Relaxed structures: La4Rh4InGa

In La4Rh4InGa, every Ga atom was replaced by Al, Zn or Pb. Each began in the structure of La4Rh4InGa, and the atoms and the lattice relaxed within its symmetry.

La4Rh4InGa (C2/m), relaxed in PBEsol (GPAW):
{"group": "C2/m", "cell": {"a": 9.833, "b": 5.944, "c": 7.551, "beta": 90.45}, "sites": [["Ga", "2a", 0, 0, 0], ["In", "2d", 0, 0.5, 0.5], ["La", "4i", 0.159, 0, 0.5906], ["La", "4i", 0.1591, 0.5, 0.8988], ["Rh", "8j", 0.1057, 0.248, 0.2336]]}

La4Rh4InGa (C2/m), relaxed in optPBE-vdW (VASP):
{"group": "C2/m", "cell": {"a": 9.903, "b": 6.088, "c": 7.716, "beta": 90.75}, "sites": [["Ga", "2a", 0, 0, 0], ["In", "2d", 0, 0.5, 0.5], ["La", "4i", 0.1602, 0.5, 0.8986], ["La", "4i", 0.1612, 0, 0.5951], ["Rh", "8j", 0.1039, 0.2467, 0.2343]]}

La4Rh4AlIn (C2/m), relaxed in PBEsol (GPAW):
{"group": "C2/m", "cell": {"a": 9.95, "b": 5.952, "c": 7.482, "beta": 91.26}, "sites": [["Al", "2a", 0, 0, 0], ["In", "2d", 0, 0.5, 0.5], ["La", "4i", 0.1592, 0.5, 0.8999], ["La", "4i", 0.1597, 0, 0.587], ["Rh", "8j", 0.1061, 0.2483, 0.2326]]}

La4Rh4AlIn (C2/m), relaxed in optPBE-vdW (VASP):
{"group": "C2/m", "cell": {"a": 10.01, "b": 6.091, "c": 7.646, "beta": 91.59}, "sites": [["Al", "2a", 0, 0, 0], ["In", "2d", 0, 0.5, 0.5], ["La", "4i", 0.1603, 0.5, 0.8983], ["La", "4i", 0.1621, 0, 0.5905], ["Rh", "8j", 0.1027, 0.2469, 0.2312]]}

La4Rh4InPb (C2/m), relaxed in PBEsol (GPAW):
{"group": "C2/m", "cell": {"a": 9.619, "b": 5.994, "c": 7.983, "beta": 90.61}, "sites": [["In", "2d", 0, 0.5, 0.5], ["La", "4i", 0.1573, 0, 0.6139], ["La", "4i", 0.1576, 0.5, 0.9087], ["Pb", "2a", 0, 0, 0], ["Rh", "8j", 0.1142, 0.2476, 0.2629]]}

La4Rh4InPb (C2/m), relaxed in optPBE-vdW (VASP):
{"group": "C2/m", "cell": {"a": 9.757, "b": 6.134, "c": 8.129, "beta": 90.07}, "sites": [["In", "2d", 0, 0.5, 0.5], ["La", "4i", 0.1581, 0, 0.6133], ["La", "4i", 0.16, 0.5, 0.906], ["Pb", "2a", 0, 0, 0], ["Rh", "8j", 0.1144, 0.2481, 0.2627]]}

La4Rh4InPb (C2/m), held on the lattice of La4Rh4InGa, relaxed in r2SCAN (VASP):
{"group": "C2/m", "cell": {"a": 9.762, "b": 6.022, "c": 7.736, "beta": 90.25}, "sites": [["In", "2d", 0, 0.5, 0.5], ["La", "4i", 0.1583, 0, 0.6088], ["La", "4i", 0.1589, 0.5, 0.9136], ["Pb", "2a", 0, 0, 0], ["Rh", "8j", 0.1188, 0.2479, 0.263]]}

La4Rh4InPb (C2/m), held on the lattice of La4Rh4InGa, relaxed in PBEsol (GPAW):
{"group": "C2/m", "cell": {"a": 9.822, "b": 5.943, "c": 7.56, "beta": 90.44}, "sites": [["In", "2d", 0, 0.5, 0.5], ["La", "4i", 0.1561, 0, 0.6016], ["La", "4i", 0.1569, 0.5, 0.9134], ["Pb", "2a", 0, 0, 0], ["Rh", "8j", 0.122, 0.2497, 0.26]]}

La4Rh4InPb (C2/m), held on the lattice of La4Rh4InGa, relaxed in optPBE-vdW (VASP):
{"group": "C2/m", "cell": {"a": 9.907, "b": 6.089, "c": 7.71, "beta": 90.73}, "sites": [["In", "2d", 0, 0.5, 0.5], ["La", "4i", 0.1574, 0, 0.6038], ["La", "4i", 0.1588, 0.5, 0.9123], ["Pb", "2a", 0, 0, 0], ["Rh", "8j", 0.1208, 0.2501, 0.261]]}
